Tetragonal PtPd2Tl from first principles

This crystal was built from PtPd2In (P4/mmm) by replacing In by Tl.

r2SCAN: meta-GGA DFT (VASP), gave the structure
HSE06: hybrid DFT (VASP), at the r2SCAN geometry
PBEsol: plane-wave DFT (VASP), relaxed for itself
RPA@r2SCAN: random-phase approximation (VASP), at the r2SCAN geometry

Computing times, on virtual CPUs of a shared Intel Xeon server
Method | k-points | One run
r2SCAN (VASP) | 9×9×10 | not given
r2SCAN (GPAW) | 9×9×10 | 2.3 min on 6 CPUs
PBEsol (VASP) | 9×9×10 | not given
rMS-RPBEl (VASP) | 9×9×10 | not given
LAK (VASP) | 9×9×10 | not given
HSE06 (VASP) | 8×8×8 | not given
RPA@r2SCAN (VASP) | n/a | not given
PBEsol+DMFT (w2dynamics) | 14×14×14 | not given
One run is the wall time to compute the 4-atom cell from scratch, at fixed geometry with those k-points, plus any analysis of its bands, orbitals and charges, which differs between methods. HSE06 (VASP) takes its exact exchange from every second k-point along each axis. The RPA's time for a cell covers about twenty starts of its program, on the primitive cell and several k-meshes, which count as one run. DMFT's k-points and times are for primitive cells, which can have fewer atoms, and one run covers its bands and all the iterations of its loop.

The RPA's numerical error is about 5 meV per atom in a crystal with a clear gap and 15 in one without, or at times three times that, so it doesn't resolve smaller differences. HSE06 tends to make a metal's bands too wide and its moments too large, so a GGA is often nearer to measurement. The density of states is a broadened average over interpolated bands, and can be 20% or more from the value at the Fermi level itself.

The crystal is tetragonal (P4/mmm). Its primitive cell in extended XYZ format, in Å:
4
Lattice="4.1119 0 0 0 4.1119 0 0 0 3.95" pbc="T T T"
Pd 0 2.056 1.975
Pd 2.056 0 1.975
Tl 2.056 2.056 0
Pt 0 0 0

Property | Method and value
Formation energy (eV/atom) | r2SCAN gives −0.162, PBEsol gives −0.145, RPA@r2SCAN gives −0.197
Volume per atom (Å³) | r2SCAN gives 16.70, PBEsol gives 16.24
Bulk modulus (GPa) | r2SCAN gives 166, PBEsol gives 181
Density of states at E_F (states/eV per atom) | r2SCAN gives 0.81, HSE06 gives 0.48, PBEsol gives 0.89
Shear modulus (GPa) | r2SCAN gives 39, PBEsol gives 44
Debye temperature from elasticity (K) | r2SCAN gives 212, PBEsol gives 223

It has no band gap in r2SCAN, and the states at the Fermi level are mainly Pd d and Pt d. It has none in HSE06 either. LAK in the program VASP disagrees on the volume per atom, giving 18.15 Å³. Dynamical mean-field theory (PBEsol+DMFT in w2dynamics; U = 5.1 eV and J = 0.7 eV on Pd d) describes the paramagnet at 600 K. Such results depend on U and J. The paramagnet is a Fermi liquid. It has a mass enhancement of 1.0 and no large unscreened d moment.

At 0 K, PBEsol finds no imaginary vibration at the zone centre.